Relaxed structures: Sr2Ca2Ru4SiGe3

Biaxial strain was applied to Sr2Ca2Ru4SiGe3 in the (001) plane. Positive strain is tensile. The atoms and the rest of the lattice relaxed, so that the only stress is the imposed one.

Sr2Ca2Ru4SiGe3 (I4mm), relaxed in r2SCAN+SOC:
{"group": "I4mm", "cell": {"a": 6.128, "c": 13.916}, "sites": [["Ca", "4b", 0, 0.5, 0.1851], ["Ge", "2a", 0, 0, 0.7471], ["Ge", "4b", 0, 0.5, 0.4209], ["Ru", "8c", 0.2475, 0.2475, 0.3322], ["Si", "2a", 0, 0, 0.2585], ["Sr", "2a", 0, 0, 0.4992], ["Sr", "2a", 0, 0, 0.9974]]}

Sr2Ca2Ru4SiGe3 (I4mm), relaxed in HSE06:
{"group": "I4mm", "cell": {"a": 6.128, "c": 13.997}, "sites": [["Ca", "4b", 0, 0.5, 0.1853], ["Ge", "2a", 0, 0, 0.7506], ["Ge", "4b", 0, 0.5, 0.4181], ["Ru", "8c", 0.2474, 0.2474, 0.3322], ["Si", "2a", 0, 0, 0.2626], ["Sr", "2a", 0, 0, 0.4982], ["Sr", "2a", 0, 0, 0.9958]]}

Sr2Ca2Ru4SiGe3 (I4mm), +0.8% biaxial strain in the (001) plane, relaxed in r2SCAN:
{"group": "I4mm", "cell": {"a": 6.178, "c": 13.774}, "sites": [["Ca", "4b", 0, 0.5, 0.1848], ["Ge", "2a", 0, 0, 0.7476], ["Ge", "4b", 0, 0.5, 0.4209], ["Ru", "8c", 0.2471, 0.2471, 0.3321], ["Si", "2a", 0, 0, 0.2587], ["Sr", "2a", 0, 0, 0.4993], ["Sr", "2a", 0, 0, 0.9974]]}

Sr2Ca2Ru4SiGe3 (I4mm), +0.8% biaxial strain in the (001) plane, relaxed in PBEsol:
{"group": "I4mm", "cell": {"a": 6.129, "c": 13.673}, "sites": [["Ca", "4b", 0, 0.5, 0.1837], ["Ge", "2a", 0, 0, 0.7465], ["Ge", "4b", 0, 0.5, 0.4222], ["Ru", "8c", 0.2477, 0.2477, 0.3323], ["Si", "2a", 0, 0, 0.2579], ["Sr", "2a", 0, 0, 0.4993], ["Sr", "2a", 0, 0, 0.998]]}

Sr2Ca2Ru4SiGe3 (I4mm), +0.8% biaxial strain in the (001) plane, relaxed in r2SCAN+SOC:
{"group": "I4mm", "cell": {"a": 6.177, "c": 13.774}, "sites": [["Ca", "4b", 0, 0.5, 0.1848], ["Ge", "2a", 0, 0, 0.7477], ["Ge", "4b", 0, 0.5, 0.421], ["Ru", "8c", 0.2471, 0.2471, 0.3321], ["Si", "2a", 0, 0, 0.2586], ["Sr", "2a", 0, 0, 0.4993], ["Sr", "2a", 0, 0, 0.9974]]}

Sr2Ca2Ru4SiGe3 (I4mm), +0.8% biaxial strain in the (001) plane, relaxed in HSE06:
{"group": "I4mm", "cell": {"a": 6.177, "c": 13.849}, "sites": [["Ca", "4b", 0, 0.5, 0.1849], ["Ge", "2a", 0, 0, 0.7509], ["Ge", "4b", 0, 0.5, 0.4184], ["Ru", "8c", 0.247, 0.247, 0.3321], ["Si", "2a", 0, 0, 0.2625], ["Sr", "2a", 0, 0, 0.4985], ["Sr", "2a", 0, 0, 0.9961]]}

Sr2Ca2Ru4SiGe3 (I4mm), +1.6% biaxial strain in the (001) plane, relaxed in r2SCAN:
{"group": "I4mm", "cell": {"a": 6.228, "c": 13.648}, "sites": [["Ca", "4b", 0, 0.5, 0.1845], ["Ge", "2a", 0, 0, 0.7482], ["Ge", "4b", 0, 0.5, 0.421], ["Ru", "8c", 0.2468, 0.2468, 0.332], ["Si", "2a", 0, 0, 0.2588], ["Sr", "2a", 0, 0, 0.4994], ["Sr", "2a", 0, 0, 0.9974]]}

Sr2Ca2Ru4SiGe3 (I4mm), +1.6% biaxial strain in the (001) plane, relaxed in PBEsol:
{"group": "I4mm", "cell": {"a": 6.177, "c": 13.552}, "sites": [["Ca", "4b", 0, 0.5, 0.1835], ["Ge", "2a", 0, 0, 0.7472], ["Ge", "4b", 0, 0.5, 0.4222], ["Ru", "8c", 0.2473, 0.2473, 0.3323], ["Si", "2a", 0, 0, 0.258], ["Sr", "2a", 0, 0, 0.4994], ["Sr", "2a", 0, 0, 0.9979]]}

Sr2Ca2Ru4SiGe3 (I4mm), +1.6% biaxial strain in the (001) plane, relaxed in r2SCAN+SOC:
{"group": "I4mm", "cell": {"a": 6.226, "c": 13.64}, "sites": [["Ca", "4b", 0, 0.5, 0.1844], ["Ge", "2a", 0, 0, 0.7482], ["Ge", "4b", 0, 0.5, 0.4211], ["Ru", "8c", 0.2468, 0.2468, 0.332], ["Si", "2a", 0, 0, 0.2586], ["Sr", "2a", 0, 0, 0.4994], ["Sr", "2a", 0, 0, 0.9975]]}

Sr2Ca2Ru4SiGe3 (I4mm), +1.6% biaxial strain in the (001) plane, relaxed in HSE06:
{"group": "I4mm", "cell": {"a": 6.226, "c": 13.719}, "sites": [["Ca", "4b", 0, 0.5, 0.1845], ["Ge", "2a", 0, 0, 0.7513], ["Ge", "4b", 0, 0.5, 0.4186], ["Ru", "8c", 0.2467, 0.2467, 0.332], ["Si", "2a", 0, 0, 0.2624], ["Sr", "2a", 0, 0, 0.4987], ["Sr", "2a", 0, 0, 0.9963]]}

Sr2Ca2Ru4SiGe3 (I4mm), +2.4% biaxial strain in the (001) plane, relaxed in r2SCAN:
{"group": "I4mm", "cell": {"a": 6.277, "c": 13.529}, "sites": [["Ca", "4b", 0, 0.5, 0.1842], ["Ge", "2a", 0, 0, 0.7486], ["Ge", "4b", 0, 0.5, 0.4211], ["Ru", "8c", 0.2465, 0.2465, 0.3319], ["Si", "2a", 0, 0, 0.2588], ["Sr", "2a", 0, 0, 0.4996], ["Sr", "2a", 0, 0, 0.9976]]}

Sr2Ca2Ru4SiGe3 (I4mm), +2.4% biaxial strain in the (001) plane, relaxed in PBEsol:
{"group": "I4mm", "cell": {"a": 6.226, "c": 13.444}, "sites": [["Ca", "4b", 0, 0.5, 0.1833], ["Ge", "2a", 0, 0, 0.7478], ["Ge", "4b", 0, 0.5, 0.4221], ["Ru", "8c", 0.247, 0.247, 0.3322], ["Si", "2a", 0, 0, 0.258], ["Sr", "2a", 0, 0, 0.4994], ["Sr", "2a", 0, 0, 0.9979]]}

Sr2Ca2Ru4SiGe3 (I4mm), +2.4% biaxial strain in the (001) plane, relaxed in r2SCAN+SOC:
{"group": "I4mm", "cell": {"a": 6.275, "c": 13.518}, "sites": [["Ca", "4b", 0, 0.5, 0.184], ["Ge", "2a", 0, 0, 0.7487], ["Ge", "4b", 0, 0.5, 0.4212], ["Ru", "8c", 0.2465, 0.2465, 0.3319], ["Si", "2a", 0, 0, 0.2587], ["Sr", "2a", 0, 0, 0.4996], ["Sr", "2a", 0, 0, 0.9977]]}

Sr2Ca2Ru4SiGe3 (I4mm), +2.4% biaxial strain in the (001) plane, relaxed in HSE06:
{"group": "I4mm", "cell": {"a": 6.275, "c": 13.599}, "sites": [["Ca", "4b", 0, 0.5, 0.1841], ["Ge", "2a", 0, 0, 0.7517], ["Ge", "4b", 0, 0.5, 0.4187], ["Ru", "8c", 0.2464, 0.2464, 0.3319], ["Si", "2a", 0, 0, 0.2623], ["Sr", "2a", 0, 0, 0.4989], ["Sr", "2a", 0, 0, 0.9966]]}

Sr2Ca2Ru4SiGe3 (I4mm), +2.4% biaxial strain in the (001) plane, other dimensions held, relaxed in r2SCAN:
{"group": "I4mm", "cell": {"a": 6.277, "c": 13.91}, "sites": [["Ca", "4b", 0, 0.5, 0.1872], ["Ge", "2a", 0, 0, 0.7499], ["Ge", "4b", 0, 0.5, 0.4185], ["Ru", "8c", 0.2466, 0.2466, 0.332], ["Si", "2a", 0, 0, 0.2609], ["Sr", "2a", 0, 0, 0.4978], ["Sr", "2a", 0, 0, 0.9949]]}

Sr2Ca2Ru4SiGe3 (I4mm), +2.4% biaxial strain in the (001) plane, other dimensions held, relaxed in PBEsol:
{"group": "I4mm", "cell": {"a": 6.226, "c": 13.802}, "sites": [["Ca", "4b", 0, 0.5, 0.1861], ["Ge", "2a", 0, 0, 0.7491], ["Ge", "4b", 0, 0.5, 0.4196], ["Ru", "8c", 0.2472, 0.2472, 0.3322], ["Si", "2a", 0, 0, 0.2601], ["Sr", "2a", 0, 0, 0.4978], ["Sr", "2a", 0, 0, 0.9955]]}

Sr2Ca2Ru4SiGe3 (I4mm), +2.4% biaxial strain in the (001) plane, other dimensions held, relaxed in r2SCAN+SOC:
{"group": "I4mm", "cell": {"a": 6.275, "c": 13.917}, "sites": [["Ca", "4b", 0, 0.5, 0.1873], ["Ge", "2a", 0, 0, 0.7501], ["Ge", "4b", 0, 0.5, 0.4185], ["Ru", "8c", 0.2466, 0.2466, 0.332], ["Si", "2a", 0, 0, 0.2608], ["Sr", "2a", 0, 0, 0.4977], ["Sr", "2a", 0, 0, 0.9948]]}

Sr2Ca2Ru4SiGe3 (I4mm), +2.4% biaxial strain in the (001) plane, other dimensions held, relaxed in HSE06:
{"group": "I4mm", "cell": {"a": 6.275, "c": 13.997}, "sites": [["Ca", "4b", 0, 0.5, 0.1872], ["Ge", "2a", 0, 0, 0.7532], ["Ge", "4b", 0, 0.5, 0.4159], ["Ru", "8c", 0.2466, 0.2466, 0.332], ["Si", "2a", 0, 0, 0.2648], ["Sr", "2a", 0, 0, 0.4969], ["Sr", "2a", 0, 0, 0.9937]]}
